Tetragonal SnSiTe from first principles

SnSiTe was built from ZrSiS (P4/nmm) by replacing S by Te, then replacing Zr by Sn.

Method
PBE+D3(BJ): plane-wave DFT (VASP), gave the structure
r2SCAN+rVV10: meta-GGA DFT (VASP), relaxed for itself

Computing times, on virtual CPUs of a shared server
Method | k-points | One run
PBE+D3(BJ) (VASP) | 11×11×4 | 83 s on 1 CPU
r2SCAN+rVV10 (VASP) | 11×11×4 | 2.6 min on 2 CPUs
One run is the wall time to compute the 6-atom cell from scratch, at fixed geometry with those k-points, plus any analysis of its bands, orbitals and charges, which differs between methods.

The density of states is a broadened average over interpolated bands, and can be 20% or more from the value at the Fermi level itself. PBE+D3(BJ): This metal's phonons change too much with the k-mesh or smearing to give.

Properties
Property | Method and value
Formation energy (eV/atom) | PBE+D3(BJ) gives 0.115
Volume per atom (Å³) | PBE+D3(BJ) gives 23.94, r2SCAN+rVV10 gives 24.84
Bulk modulus (GPa) | PBE+D3(BJ) gives 51
Density of states at E_F (states/eV per atom) | PBE+D3(BJ) gives 0.42, r2SCAN+rVV10 gives 0.37

It has no band gap in PBE+D3(BJ), and the states at the Fermi level are mainly Te p and Si p.

Stability
At 0 K, PBE+D3(BJ) finds no imaginary vibration at the zone centre, though local-orbital rev-vdW-DF2 in the program CP2K finds a vibration that is very soft or unstable. In PBE+D3(BJ) it is unstable against its elements.

Structure
The crystal is tetragonal (P4/nmm). Its primitive cell in fractional coordinates:
a, b, c = 3.716, 3.716, 10.402 Å; α, β, γ = 90°, 90°, 90°
Si 0 0 0
Si 0.5 0.5 0
Te 0.5 0 0.6278
Te 0 0.5 0.3722
Sn 0 0.5 0.7747
Sn 0.5 0 0.2253